Relaxed structures: C16H8F6O6S2

Hydrostatic pressure was applied to C16H8F6O6S2. The atoms and the lattice relaxed at each pressure.

C16H8F6O6S2 (P-1), at 0.5 GPa, relaxed in HSE06+D3 (VASP):
{"group": "P-1", "cell": {"a": 5.778, "b": 8.461, "c": 9.528, "alpha": 68.59, "beta": 74.5, "gamma": 77.01}, "sites": [["C", "2i", 0.021, 0.2188, 0.6792], ["C", "2i", 0.0584, 0.2288, 0.5235], ["C", "2i", 0.1562, 0.2981, 0.7228], ["C", "2i", 0.2301, 0.3198, 0.418], ["C", "2i", 0.3038, 0.7877, 0.8646], ["C", "2i", 0.3326, 0.3973, 0.6127], ["C", "2i", 0.3712, 0.4115, 0.4538], ["C", "2i", 0.4642, 0.4852, 0.6552], ["F", "2i", 0.1902, 0.8976, 0.9396], ["F", "2i", 0.2097, 0.82, 0.7422], ["F", "2i", 0.2766, 0.629, 0.9584], ["H", "2i", 0.0509, 0.8341, 0.51], ["H", "2i", 0.1176, 0.8531, 0.2376], ["H", "2i", 0.1305, 0.2891, 0.8419], ["H", "2i", 0.4369, 0.47, 0.7759], ["O", "2i", 0.2624, 0.3371, 0.2608], ["O", "2i", 0.2906, 0.2268, 0.0596], ["O", "2i", 0.358, 0.0251, 0.3131], ["S", "2i", 0.3736, 0.1853, 0.1965]]}

C16H8F6O6S2 (P-1), at 0.5 GPa, relaxed in rVV10 (our DFT code):
{"group": "P-1", "cell": {"a": 5.754, "b": 8.412, "c": 9.561, "alpha": 67.88, "beta": 74.41, "gamma": 76.53}, "sites": [["C", "2i", 0.0131, 0.2164, 0.6825], ["C", "2i", 0.0488, 0.2286, 0.5259], ["C", "2i", 0.1521, 0.2954, 0.7257], ["C", "2i", 0.2221, 0.3219, 0.4186], ["C", "2i", 0.2939, 0.7845, 0.8644], ["C", "2i", 0.3303, 0.3958, 0.6144], ["C", "2i", 0.3675, 0.4122, 0.4539], ["C", "2i", 0.4658, 0.483, 0.6566], ["F", "2i", 0.1742, 0.894, 0.9416], ["F", "2i", 0.1997, 0.819, 0.7394], ["F", "2i", 0.2723, 0.6202, 0.9582], ["H", "2i", 0.0627, 0.8338, 0.5074], ["H", "2i", 0.1268, 0.8564, 0.2332], ["H", "2i", 0.1276, 0.2851, 0.8454], ["H", "2i", 0.4401, 0.4661, 0.7781], ["O", "2i", 0.2501, 0.343, 0.2593], ["O", "2i", 0.2938, 0.2201, 0.0574], ["O", "2i", 0.3657, 0.0169, 0.3212], ["S", "2i", 0.3766, 0.1816, 0.198]]}

C16H8F6O6S2 (P-1), at 0.5 GPa, relaxed in r2SCAN+D3(BJ) (our DFT code):
{"group": "P-1", "cell": {"a": 5.671, "b": 8.452, "c": 9.605, "alpha": 68.32, "beta": 73.74, "gamma": 76.07}, "sites": [["C", "2i", 0.0173, 0.2144, 0.681], ["C", "2i", 0.0521, 0.2283, 0.5255], ["C", "2i", 0.1553, 0.2932, 0.7239], ["C", "2i", 0.2241, 0.3227, 0.4191], ["C", "2i", 0.2963, 0.7829, 0.8638], ["C", "2i", 0.3317, 0.3949, 0.6134], ["C", "2i", 0.3685, 0.4128, 0.4541], ["C", "2i", 0.466, 0.4819, 0.6554], ["F", "2i", 0.1765, 0.8927, 0.9389], ["F", "2i", 0.2047, 0.8169, 0.7409], ["F", "2i", 0.2705, 0.6235, 0.9558], ["H", "2i", 0.0589, 0.8336, 0.5078], ["H", "2i", 0.1214, 0.8596, 0.2354], ["H", "2i", 0.1313, 0.2816, 0.8426], ["H", "2i", 0.4403, 0.4644, 0.7757], ["O", "2i", 0.2522, 0.3451, 0.2617], ["O", "2i", 0.2888, 0.2343, 0.0582], ["O", "2i", 0.3558, 0.0276, 0.3134], ["S", "2i", 0.372, 0.1904, 0.1964]]}

C16H8F6O6S2 (P-1), at 1 GPa, relaxed in HSE06+D3 (VASP):
{"group": "P-1", "cell": {"a": 5.739, "b": 8.363, "c": 9.446, "alpha": 68.24, "beta": 74.68, "gamma": 76.75}, "sites": [["C", "2i", 0.0152, 0.2191, 0.6811], ["C", "2i", 0.053, 0.2285, 0.5244], ["C", "2i", 0.1525, 0.2983, 0.7249], ["C", "2i", 0.2266, 0.3193, 0.418], ["C", "2i", 0.3024, 0.7887, 0.8648], ["C", "2i", 0.3311, 0.397, 0.6138], ["C", "2i", 0.3697, 0.4111, 0.4537], ["C", "2i", 0.4644, 0.4851, 0.6565], ["F", "2i", 0.1872, 0.899, 0.9407], ["F", "2i", 0.2064, 0.8215, 0.7414], ["F", "2i", 0.2783, 0.6271, 0.9595], ["H", "2i", 0.0577, 0.8344, 0.5093], ["H", "2i", 0.1252, 0.8523, 0.235], ["H", "2i", 0.1267, 0.2896, 0.8447], ["H", "2i", 0.4375, 0.4696, 0.7782], ["O", "2i", 0.2589, 0.3361, 0.2597], ["O", "2i", 0.2912, 0.2197, 0.0597], ["O", "2i", 0.3631, 0.0195, 0.3176], ["S", "2i", 0.3748, 0.1811, 0.1977]]}

C16H8F6O6S2 (P-1), at 1 GPa, relaxed in rVV10 (our DFT code):
{"group": "P-1", "cell": {"a": 5.74, "b": 8.3, "c": 9.446, "alpha": 67.64, "beta": 74.94, "gamma": 76.68}, "sites": [["C", "2i", 0.007, 0.2177, 0.6834], ["C", "2i", 0.045, 0.2271, 0.5258], ["C", "2i", 0.1467, 0.2978, 0.7271], ["C", "2i", 0.2206, 0.3195, 0.418], ["C", "2i", 0.292, 0.7865, 0.8654], ["C", "2i", 0.328, 0.3965, 0.6153], ["C", "2i", 0.3669, 0.4109, 0.4536], ["C", "2i", 0.4645, 0.4848, 0.6579], ["F", "2i", 0.172, 0.8965, 0.9433], ["F", "2i", 0.1946, 0.8197, 0.7399], ["F", "2i", 0.2753, 0.6191, 0.9612], ["H", "2i", 0.0669, 0.8361, 0.5081], ["H", "2i", 0.1204, 0.2898, 0.8475], ["H", "2i", 0.1354, 0.8538, 0.2319], ["H", "2i", 0.4378, 0.4689, 0.7805], ["O", "2i", 0.2501, 0.3386, 0.2573], ["O", "2i", 0.2978, 0.2065, 0.058], ["O", "2i", 0.3759, 0.0081, 0.3271], ["S", "2i", 0.3812, 0.1736, 0.1995]]}

C16H8F6O6S2 (P-1), at 1 GPa, relaxed in r2SCAN+D3(BJ) (our DFT code):
{"group": "P-1", "cell": {"a": 5.629, "b": 8.359, "c": 9.526, "alpha": 67.97, "beta": 73.98, "gamma": 75.8}, "sites": [["C", "2i", 0.0128, 0.2136, 0.6827], ["C", "2i", 0.0479, 0.2271, 0.5262], ["C", "2i", 0.1525, 0.2926, 0.7258], ["C", "2i", 0.2214, 0.3217, 0.4191], ["C", "2i", 0.2942, 0.7832, 0.8644], ["C", "2i", 0.3308, 0.3943, 0.6144], ["C", "2i", 0.3674, 0.4121, 0.4541], ["C", "2i", 0.4663, 0.4818, 0.6566], ["F", "2i", 0.1727, 0.8932, 0.9405], ["F", "2i", 0.2004, 0.8177, 0.7407], ["F", "2i", 0.2719, 0.6209, 0.9573], ["H", "2i", 0.0643, 0.8349, 0.5073], ["H", "2i", 0.1276, 0.8601, 0.233], ["H", "2i", 0.1286, 0.2814, 0.8452], ["H", "2i", 0.4412, 0.464, 0.7778], ["O", "2i", 0.2491, 0.3441, 0.2605], ["O", "2i", 0.29, 0.2283, 0.0575], ["O", "2i", 0.3623, 0.0222, 0.3165], ["S", "2i", 0.374, 0.1868, 0.1968]]}

C16H8F6O6S2 (P-1), at 1.5 GPa, relaxed in HSE06+D3 (VASP):
{"group": "P-1", "cell": {"a": 5.683, "b": 8.314, "c": 9.395, "alpha": 67.81, "beta": 74.86, "gamma": 76.48}, "sites": [["C", "2i", 0.0112, 0.218, 0.6828], ["C", "2i", 0.0497, 0.227, 0.5253], ["C", "2i", 0.15, 0.2974, 0.7264], ["C", "2i", 0.2246, 0.3182, 0.4183], ["C", "2i", 0.2983, 0.7875, 0.8648], ["C", "2i", 0.3302, 0.3963, 0.6147], ["C", "2i", 0.369, 0.4105, 0.4538], ["C", "2i", 0.4644, 0.4849, 0.6574], ["F", "2i", 0.1806, 0.8975, 0.9413], ["F", "2i", 0.2006, 0.8207, 0.7405], ["F", "2i", 0.2772, 0.6238, 0.9602], ["H", "2i", 0.062, 0.8362, 0.5083], ["H", "2i", 0.1241, 0.289, 0.8468], ["H", "2i", 0.1308, 0.8531, 0.2329], ["H", "2i", 0.4376, 0.469, 0.7798], ["O", "2i", 0.2567, 0.3353, 0.2591], ["O", "2i", 0.2939, 0.2161, 0.0593], ["O", "2i", 0.3701, 0.016, 0.3201], ["S", "2i", 0.3779, 0.1791, 0.1983]]}

C16H8F6O6S2 (P-1), at 1.5 GPa, relaxed in rVV10 (our DFT code):
{"group": "P-1", "cell": {"a": 5.695, "b": 8.24, "c": 9.405, "alpha": 67.46, "beta": 75.01, "gamma": 76.37}, "sites": [["C", "2i", 0.0043, 0.2165, 0.6847], ["C", "2i", 0.0419, 0.2261, 0.5265], ["C", "2i", 0.1457, 0.2965, 0.7284], ["C", "2i", 0.218, 0.3192, 0.4181], ["C", "2i", 0.2902, 0.7855, 0.8657], ["C", "2i", 0.3278, 0.3956, 0.616], ["C", "2i", 0.3657, 0.4107, 0.4536], ["C", "2i", 0.4656, 0.4839, 0.6587], ["F", "2i", 0.1686, 0.8957, 0.9443], ["F", "2i", 0.1917, 0.8195, 0.7394], ["F", "2i", 0.275, 0.6163, 0.9616], ["H", "2i", 0.0712, 0.8371, 0.5074], ["H", "2i", 0.12, 0.2884, 0.8492], ["H", "2i", 0.139, 0.8551, 0.2302], ["H", "2i", 0.4401, 0.4672, 0.7818], ["O", "2i", 0.2464, 0.339, 0.2567], ["O", "2i", 0.2989, 0.2049, 0.0571], ["O", "2i", 0.3796, 0.0061, 0.3281], ["S", "2i", 0.3821, 0.1728, 0.1993]]}

C16H8F6O6S2 (P-1), at 1.5 GPa, relaxed in r2SCAN+D3(BJ) (our DFT code):
{"group": "P-1", "cell": {"a": 5.594, "b": 8.286, "c": 9.462, "alpha": 67.65, "beta": 74.21, "gamma": 75.63}, "sites": [["C", "2i", 0.0083, 0.2134, 0.684], ["C", "2i", 0.0447, 0.2258, 0.5267], ["C", "2i", 0.149, 0.2928, 0.7272], ["C", "2i", 0.2197, 0.3205, 0.4191], ["C", "2i", 0.2911, 0.7833, 0.8647], ["C", "2i", 0.3294, 0.3941, 0.6152], ["C", "2i", 0.3668, 0.4114, 0.454], ["C", "2i", 0.4658, 0.4821, 0.6575], ["F", "2i", 0.1684, 0.8935, 0.9415], ["F", "2i", 0.1956, 0.8182, 0.7402], ["F", "2i", 0.2714, 0.6186, 0.9584], ["H", "2i", 0.0682, 0.8365, 0.507], ["H", "2i", 0.1242, 0.2827, 0.8471], ["H", "2i", 0.134, 0.8597, 0.2313], ["H", "2i", 0.4405, 0.4643, 0.7795], ["O", "2i", 0.2476, 0.3428, 0.2594], ["O", "2i", 0.2931, 0.2232, 0.0568], ["O", "2i", 0.369, 0.0175, 0.3192], ["S", "2i", 0.3771, 0.1836, 0.1972]]}
